Relaxed structures: Hf6MoAl

One point defect at a time was put into Hf6MoAl: Hf-on-Al antisite; Al-on-Hf antisite (12-fold site). The perfect cell has 32 atoms. Its lattice was held, and the atoms relaxed.

Hf6MoAl (C2/m), relaxed in r2SCAN:
{"group": "C2/m", "cell": {"a": 6.458, "b": 6.458, "c": 8.459, "beta": 112.44}, "sites": [["Al", "2b", 0, 0.5, 0], ["Hf", "4i", 0.2492, 0, 0.499], ["Hf", "8j", 0.1372, 0.2499, 0.7744], ["Mo", "2a", 0, 0, 0]]}

Hf6MoAl (C2/m), relaxed in PBEsol:
{"group": "C2/m", "cell": {"a": 6.394, "b": 6.394, "c": 8.362, "beta": 112.48}, "sites": [["Al", "2b", 0, 0.5, 0], ["Hf", "4i", 0.2494, 0, 0.4985], ["Hf", "8j", 0.1365, 0.25, 0.7728], ["Mo", "2a", 0, 0, 0]]}

A neutral Hf-on-Al antisite in Hf6MoAl (C2/m), 32-atom cell, relaxed in r2SCAN:
{"group": "C2/m", "cell": {"a": 12.915, "b": 12.915, "c": 8.459, "beta": 112.44}, "sites": [["Al", "2b", 0, 0.5, 0], ["Al", "4e", 0.25, 0.25, 0], ["Hf", "2a", 0, 0, 0], ["Hf", "4i", 0.1234, 0.5, 0.5004], ["Hf", "4i", 0.125, 0, 0.4936], ["Hf", "8j", 0.0681, 0.3749, 0.7742], ["Hf", "8j", 0.0704, 0.1259, 0.7701], ["Hf", "8j", 0.1237, 0.2509, 0.4947], ["Hf", "8j", 0.1815, 0.3751, 0.2272], ["Hf", "8j", 0.1854, 0.1261, 0.2283], ["Mo", "4g", 0, 0.2474, 0], ["Mo", "4i", 0.2467, 0.5, 0.0007]]}

A neutral Hf-on-Al antisite in Hf6MoAl (C2/m), 32-atom cell, relaxed in PBEsol:
{"group": "C2/m", "cell": {"a": 12.789, "b": 12.789, "c": 8.362, "beta": 112.48}, "sites": [["Al", "2b", 0, 0.5, 0], ["Al", "4e", 0.25, 0.25, 0], ["Hf", "2a", 0, 0, 0], ["Hf", "4i", 0.1242, 0, 0.4944], ["Hf", "4i", 0.1247, 0.5, 0.5017], ["Hf", "8j", 0.0676, 0.3755, 0.7723], ["Hf", "8j", 0.0692, 0.1263, 0.7701], ["Hf", "8j", 0.1237, 0.2507, 0.495], ["Hf", "8j", 0.182, 0.3757, 0.2287], ["Hf", "8j", 0.184, 0.1265, 0.2287], ["Mo", "4g", 0, 0.2523, 0], ["Mo", "4i", 0.2471, 0.5, 0.0001]]}

A neutral Al-on-Hf antisite (12-fold site) in Hf6MoAl (C2/m), 32-atom cell, relaxed in r2SCAN:
32
Lattice="-2.2831 -2.2831 -7.8183 0 9.1324 0 9.1324 0 0" pbc="T T T"
Mo 6.841 -2.274 -7.805
Al 4.573 0.006 -7.759
Mo 2.292 2.275 -7.805
Al -0.007 4.559 -7.8
Hf 2.295 4.553 -6.055
Hf -0.014 6.862 -6.055
Hf 2.262 0.015 -6.047
Hf 6.868 0.017 -6.037
Hf -0.018 2.272 -6.041
Hf 4.583 2.302 -6.037
Hf 6.838 4.549 -6.041
Hf 4.581 6.829 -6.047
Hf 0.009 -0.007 -3.897
Hf 4.555 -0.011 -3.901
Hf 2.283 2.284 -3.912
Al 6.848 2.282 -3.94
Hf 0.011 4.577 -3.911
Hf 4.559 4.575 -3.897
Hf 2.282 6.848 -3.909
Hf 6.851 6.849 -3.912
Hf 2.288 0 -1.765
Hf 6.844 0.056 -1.783
Hf -0.056 2.284 -1.783
Hf 4.622 2.278 -1.783
Hf 6.85 4.511 -1.783
Hf 2.282 4.567 -1.765
Hf 0.001 6.848 -1.765
Hf 4.566 6.854 -1.765
Mo 4.578 0.012 -0.003
Al 2.278 2.288 -0.025
Mo 9.119 4.552 -0.044
Al 6.855 6.844 -0.025

A neutral Al-on-Hf antisite (12-fold site) in Hf6MoAl (C2/m), 32-atom cell, relaxed in PBEsol:
32
Lattice="-2.2608 -2.2608 -7.7269 0 9.0431 0 9.0431 0 0" pbc="T T T"
Mo 2.271 -2.251 -7.723
Mo 6.775 -2.253 -7.708
Al 4.531 0.01 -7.675
Mo 2.268 2.254 -7.708
Al -0.01 4.511 -7.7
Hf 2.24 0.015 -5.971
Hf 6.798 0.023 -5.951
Hf -0.024 2.247 -5.953
Hf 4.545 2.277 -5.951
Hf 2.277 4.509 -5.977
Hf 6.769 4.497 -5.953
Hf -0.012 6.799 -5.977
Hf 4.536 6.762 -5.971
Hf 0.006 -0.001 -3.85
Hf 4.514 -0.008 -3.855
Hf 2.261 2.261 -3.868
Al 6.781 2.259 -3.887
Hf 0.006 4.528 -3.87
Hf 4.52 4.527 -3.85
Hf 2.261 6.783 -3.87
Hf 6.783 6.782 -3.868
Hf 2.264 -0.005 -1.751
Hf 6.778 0.054 -1.775
Hf -0.054 2.261 -1.778
Hf 4.576 2.256 -1.775
Hf 2.26 4.528 -1.755
Hf 6.783 4.467 -1.778
Hf 0.007 6.782 -1.755
Hf 4.516 6.786 -1.751
Al 2.25 2.271 -0.026
Mo -0.013 4.509 -0.049
Al 6.792 6.772 -0.026
